Orthorhombic NaBiSTe from first principles

The starting structure is that of NaBiS2 (P4/mmm), with 1/2 of the S replaced by Te in one ordered arrangement.

How was it computed?
PBE: plane-wave DFT (our DFT code), gave the structure
PET-OMAD-S: machine-learned potential, relaxed for itself
r2SCAN: meta-GGA DFT (VASP), at the PBE geometry

Computing times, on virtual CPUs of a shared Intel Xeon (Granite Rapids) server
Method | k-points | One run
PBE (our DFT code) | 7×6×3 | 3.9 min on 1 CPU
r2SCAN (VASP) | 7×6×3 | not given
PET-OMAD-S | n/a | under 1 s on 1 CPU
One run is the wall time to compute the 12-atom cell from scratch, at fixed geometry with those k-points, plus any analysis of its bands, orbitals and charges, which differs between methods.

A machine-learned potential finds that this structure, once disturbed, distorts and gains at least 63 meV per atom. The density of states is a broadened average over interpolated bands, and can be 20% or more from the value at the Fermi level itself. The formation energy's elemental references include the S8 molecule.

Where are the atoms?
The crystal is orthorhombic (Pmm2). Its primitive cell in POSCAR format:
NaBiSTe
1.0
4.3628 0 0
0 5.8297 0
0 0 13.4754
Na S Te Bi
3 3 3 3
Direct
0 0 0.0503
0 0 0.6413
0 0 0.3425
0 0.5 0.6619
0.5 0 0.5057
0.5 0 0.1824
0 0.5 0.9956
0.5 0 0.8452
0 0.5 0.3408
0.5 0.5 0.7881
0.5 0.5 0.4951
0.5 0.5 0.151

What does the calculation predict?
Method | Formation energy (eV/atom) | Volume per atom (Å³) | Density of states within 0.4 eV of E_F (states/eV per atom)
PBE | −0.499 | 28.56 | 0.20
PET-OMAD-S | −0.507 | 26.94 | n/a
r2SCAN | n/a | n/a | 0.15

It has no band gap in PBE, and the states at the Fermi level are mainly Te p and Bi p.

What is known of its stability?
At 0 K, PET-OMAD-S finds it unstable, with imaginary vibration at the zone centre (down to 188i cm⁻¹).